Computed properties of Ti5Al3 (I4/mcm)

Ti5Al3 was built from Zr5Al3 (I4/mcm) by replacing Zr by Ti.

r2SCAN: meta-GGA DFT (VASP), gave the structure
PBEsol: plane-wave DFT (VASP), relaxed for itself
PET-OMat-S: machine-learned potential, relaxed for itself
GAM: plane-wave DFT (VASP), relaxed for itself

Computing times, on virtual CPUs of a shared Intel Xeon server
Method | k-points | One run
r2SCAN (VASP) | 6×6×6 | not given
PBEsol (VASP) | 6×6×6 | not given
GAM (VASP) | 6×6×6 | not given
PET-OMat-S | n/a | under 1 s on 1 CPU
PBEsol+DMFT (w2dynamics) | 8×8×8 | 9.7 min on 16 CPUs
One run is the wall time to compute the 16-atom cell from scratch, at fixed geometry with those k-points, plus any analysis of its bands, orbitals and charges, which differs between methods. DMFT's k-points and times are for primitive cells, which can have fewer atoms, and one run covers its bands and all the iterations of its loop.

r2SCAN tends to overstate a metal's moments. GAM is a nonseparable gradient functional of the Minnesota family, made for molecules, including those with transition metals. The density of states is a broadened average over interpolated bands, and can be 20% or more from the value at the Fermi level itself. Bulk Ti5Al3 was computed with parallel spins. At its relaxed geometry under PBEsol, one antiparallel start ends within 15 meV per magnetic atom, so the true order is left open. That test may not hold for r2SCAN, which finds much larger moments. A review of the runs doubts the density of states from PBEsol (VASP) and GAM (VASP), as the average over energy may be far from the value at the Fermi level itself, and can even change the other way.

Property | r2SCAN | PBEsol | PET-OMat-S | GAM
Formation energy (eV/atom) | −0.337 | −0.269 | −0.272 | −0.295
Spin moment per atom (μB) | 0.43 | 0.25 | n/a | 0.22
Volume per atom (Å³) | 16.80 | 16.38 | 16.85 | 16.50
Bulk modulus (GPa) | n/a | n/a | 108 | n/a
Density of states within 0.4 eV of E_F (states/eV per atom) | 0.78 | 1.14 | n/a | 1.19

It has no band gap in r2SCAN, and the states at the Fermi level are mainly Ti d. The force field EAM disagrees on the volume per atom, giving 18.15 Å³. Dynamical mean-field theory (PBEsol+DMFT in w2dynamics; U = 3.7 eV and J = 0.57 eV on Ti d) describes the paramagnet at 600 K. Such results depend on U and J. The paramagnet is a Fermi liquid. It has a mass enhancement of 1.4 and no large unscreened d moment.

At 0 K, PET-OMat-S finds no imaginary vibration at the zone centre.

data_Ti5Al3
_symmetry_space_group_name_H-M 'I4/mcm'
_symmetry_Int_Tables_number 140
_cell_length_a 10.396
_cell_length_b 10.396
_cell_length_c 4.976
_cell_angle_alpha 90
_cell_angle_beta 90
_cell_angle_gamma 90
loop_
_atom_site_label
_atom_site_fract_x
_atom_site_fract_y
_atom_site_fract_z
Al1 0 0 0.25
Al2 0.3335 0.1665 0
Ti1 0 0.5 0.25
Ti2 0.0758 0.224 0